Tetragonal LaCoPbN from first principles

LaCoPbN was built from LaCoGeN (P4/nmm) by replacing Ge by Pb.

Method
We optimised the atoms and lattice with plane-wave r2SCAN in VASP, keeping the symmetry. For comparison we relaxed it with PBEsol (VASP) and N12 (VASP).

Computing times, on virtual CPUs of a shared Intel Xeon server
Method | k-points | One run
r2SCAN (VASP) | 9×9×4 | not given
PBEsol (VASP) | 9×9×4 | not given
N12 (VASP) | 9×9×4 | not given
PBEsol+DMFT (w2dynamics) | 10×10×4 | 8.4 min on 8 CPUs
One run is the wall time to compute the 8-atom cell from scratch, at fixed geometry with those k-points, plus any analysis of its bands, orbitals and charges, which differs between methods. DMFT's k-points and times are for primitive cells, which can have fewer atoms, and one run covers its bands and all the iterations of its loop.

A machine-learned potential finds that this structure, once disturbed, distorts and gains at least 7 meV per atom. r2SCAN tends to overstate a metal's moments. N12 is a nonseparable gradient functional of the Minnesota family, fitted to molecules and solids. The density of states is a broadened average over interpolated bands, and can be 20% or more from the value at the Fermi level itself. Bulk LaCoPbN was computed with parallel spins. At its relaxed geometry under PBEsol, one antiparallel start ends within 15 meV per magnetic atom, so the true order is left open. That test may not hold for r2SCAN, which finds much larger moments.

Structure
The crystal is tetragonal (P4/nmm). Its primitive cell in extended XYZ format, in Å:
8
Lattice="3.9136 0 0 0 3.9136 0 0 0 10.1091" pbc="T T T"
N 1.957 0 6.093
N 0 1.957 4.016
Co 0 0 0
Co 1.957 1.957 0
Pb 1.957 0 8.437
Pb 0 1.957 1.672
La 1.957 0 3.783
La 0 1.957 6.326

Properties
Property | Method and value
Formation energy (eV/atom) | r2SCAN gives −0.411, PBEsol gives −0.365, N12 gives −0.255
Spin moment per atom (μB) | r2SCAN gives 0.36, PBEsol gives 0.13, N12 gives 0.10
Volume per atom (Å³) | r2SCAN gives 19.35, PBEsol gives 18.43, N12 gives 18.42
Density of states at E_F (states/eV per atom) | r2SCAN gives 0.35, PBEsol gives 0.85, N12 gives 0.87

It has no band gap in r2SCAN, and the states at the Fermi level are mainly Co d. The hybrid HSE06 in the program VASP has no result, as it failed a test of convergence. The machine-learned potential MACE-MPA-0 has no result, as it relaxes the crystal to another structure. Dynamical mean-field theory (PBEsol+DMFT in w2dynamics; U = 8.1 eV and J = 0.88 eV on Co d; a static U of 6 eV on N p; no 4f states) describes the paramagnet at 600 K. Such results depend on U and J, and some true Mott insulators stay metals. The paramagnet is a Fermi liquid. It has a mass enhancement of 2.1 and no large unscreened d moment.